Relaxed structures: Ba2ZrTiO6

One point defect at a time was put into Ba2ZrTiO6: O vacancy (next to 1 Ti); O vacancy (next to 2 Zr). The perfect cell has 30 atoms. Its lattice was held, and the atoms relaxed.

A neutral O vacancy (next to 2 Zr) in Ba2ZrTiO6 (P4mm), 30-atom cell, spin-polarized, relaxed in PBEsol (VASP):
29
Lattice="-4.0731 -4.064 4.1713 4.0549 -4.064 4.1891 -0.0091 8.128 4.1802" pbc="T T T"
Zr 0.012 0.004 2.04
O 0.012 2.077 2.087
Ti 0.012 4.076 2.208
O 0.008 4.099 4.033
Ba -2.024 -2.04 4.195
Ba 2.039 -2.04 4.204
Ba -2.022 2.043 4.197
O 0.003 -6.032 6.234
O 0.003 -2.082 6.174
O -2.077 0.001 6.174
O 2.083 0.001 6.183
O 0.003 2.079 6.164
O -1.968 4.065 6.221
O 1.973 4.065 6.229
O -1.984 -4.065 6.276
O 1.989 -4.065 6.285
Zr 0.003 -0.001 6.287
O 0.003 6.045 6.285
Ti 0.002 -4.069 6.424
Ti 0.002 4.059 6.417
O -0.002 -4.059 8.246
O -0.002 4.022 8.242
O -0.002 0.03 8.324
O -4.066 4.031 8.334
Ba -2.037 -2.021 8.377
Ba -2.037 2.029 8.383
Ba 2.033 2.029 8.392
O -0.006 -2.087 10.385
Zr -0.006 -0.001 10.435
